Crystal record: RbKMnF4 (I4mm)

The starting structure is that of Rb2MnF4 (I4/mmm), with 1/2 of the Rb replaced by K in one ordered arrangement.

PBE: plane-wave DFT (GPAW), gave the structure
PBEsol+U: plane-wave DFT (VASP; U = 4.5 eV on Mn d), at the PBE geometry
SevenNet-0+D3(BJ): machine-learned potential, relaxed for itself

Computing times, on virtual CPUs of a shared server
Method | k-points | One run
PBE (GPAW) | 6×6×6 | 5.3 min on 4 CPUs
PBEsol+U (VASP) | 6×6×6 | not given
SevenNet-0+D3(BJ) | n/a | under 1 s on 1 CPU
One run is the wall time to compute the 7-atom cell from scratch, at fixed geometry with those k-points, plus any analysis of its bands, orbitals and charges, which differs between methods.

The formation energy's elemental references include antiferromagnetic fcc Mn. In PBE, the valence edge lies off the points of symmetry and was only roughly located, which at times puts the hole mass 10% or more off. The spins were started parallel, and another order may lie lower.

The crystal is tetragonal, I4mm (No. 107), with a = 4.288 Å, c = 13.714 Å. Its sites are F 2a (0, 0, 0.8459), 2a (0, 0, 0.1567), 4b (0, 1/2, 0.4967); K 2a (0, 0, 0.3564); Mn 2a (0, 0, 0.0000); Rb 2a (0, 0, 0.6476). Mn has 6 F at 2.11 to 2.15 Å.

Property | Method and value
Band gap (eV) | PBE gives 1.42, PBEsol+U gives 2.93
Formation energy (eV/atom) | PBE gives −2.570
Spin moment per atom (μB) | PBE gives 0.71, PBEsol+U gives 0.71
Volume per atom (Å³) | PBE gives 18.01, SevenNet-0+D3(BJ) gives 17.55
Bulk modulus (GPa) | SevenNet-0+D3(BJ) gives 39
Harmonic-mean electron mass (m_e) | PBE gives 0.514
Harmonic-mean hole mass (m_e) | PBE gives 1.21

In PBE the valence edge is mainly Mn d and F p; the conduction edge is mainly Mn s and F s. In VASP, PBE gives a band gap of 1.60 eV.

At 0 K, SevenNet-0+D3(BJ) finds no imaginary vibration in a supercell of 28 atoms.